Relaxed structures: SnMoS2Te2

In SnMoS2Te2, every Mo atom was replaced by W or Re. Each began in the structure of SnMoS2Te2, and the atoms and the lattice relaxed within its symmetry.

SnWS2Te2 (P3m1), unstable to distortion according to a learned potential, relaxed in rev-vdW-DF2 (VASP):
{"group": "P3m1", "cell": {"a": 3.246, "c": 15.514}, "sites": [["S", "1b", "1/3", "2/3", 0.0265], ["S", "1c", "2/3", "1/3", 0.2274], ["Sn", "1c", "2/3", "1/3", 0.6241], ["Te", "1a", 0, 0, 0.8161], ["Te", "1b", "1/3", "2/3", 0.4291], ["W", "1a", 0, 0, 0.1269]]}
